Relaxed structures: ZrGe2

Films of ZrGe2 with (001) faces were cut to different thicknesses. Each has the bulk's composition, and bare surfaces. The in-plane lattice was held at the bulk's, and all atoms relaxed.

The (001) surface of ZrGe2 (Cmcm), 3.8 Å film, relaxed in PBEsol (Quantum ESPRESSO):
6
Lattice="7.6868 0.0033 0 -0.9367 3.674 0 0 0 14.8853" pbc="T T F"
Ge 0.067 1.973 6.317
Ge 3.768 0.961 6.648
Zr 5.329 3.315 6.719
Zr 1.421 0.362 8.166
Ge 2.983 2.717 8.237
Ge 6.683 1.704 8.568

The (001) surface of ZrGe2 (Cmcm), 5.7 Å film, relaxed in PBEsol (Quantum ESPRESSO):
9
Lattice="7.6868 0.0033 0 -0.9367 3.674 0 0 0 16.7706" pbc="T T F"
Ge 0.168 1.999 6.425
Ge 3.705 0.945 6.545
Zr 5.354 3.321 6.555
Zr 1.516 0.387 8.385
Ge 6.342 1.617 8.385
Ge 3.189 2.769 8.385
Ge 3.705 0.945 10.226
Zr 5.354 3.321 10.216
Ge 0.168 1.999 10.345

The (001) surface of ZrGe2 (Cmcm), 7.5 Å film, relaxed in PBEsol (Quantum ESPRESSO):
12
Lattice="7.6868 0.0033 0 -0.9367 3.674 0 0 0 18.6558" pbc="T T F"
Ge 0.065 1.973 6.412
Ge 3.664 0.934 6.519
Zr 5.311 3.31 6.622
Zr 1.483 0.378 8.282
Ge 3.148 2.759 8.288
Ge 6.313 1.61 8.469
Ge 0.437 2.068 10.187
Ge 3.603 0.918 10.368
Zr 5.268 3.299 10.374
Zr 1.439 0.367 12.034
Ge 3.086 2.743 12.137
Ge 6.685 1.704 12.244

The (001) surface of ZrGe2 (Cmcm), 9.4 Å film, relaxed in PBEsol (Quantum ESPRESSO):
15
Lattice="7.6868 0.0033 0 -0.9367 3.674 0 0 0 20.5411" pbc="T T F"
Ge 0.122 1.988 6.389
Ge 3.682 0.939 6.512
Zr 5.323 3.313 6.621
Zr 1.509 0.385 8.323
Ge 3.164 2.763 8.31
Ge 6.405 1.633 8.434
Ge 3.62 0.923 10.271
Ge 0.463 2.074 10.271
Zr 5.262 3.298 10.271
Ge 6.405 1.633 12.107
Zr 1.509 0.385 12.218
Ge 3.164 2.763 12.231
Zr 5.323 3.313 13.92
Ge 3.682 0.939 14.03
Ge 0.122 1.988 14.152
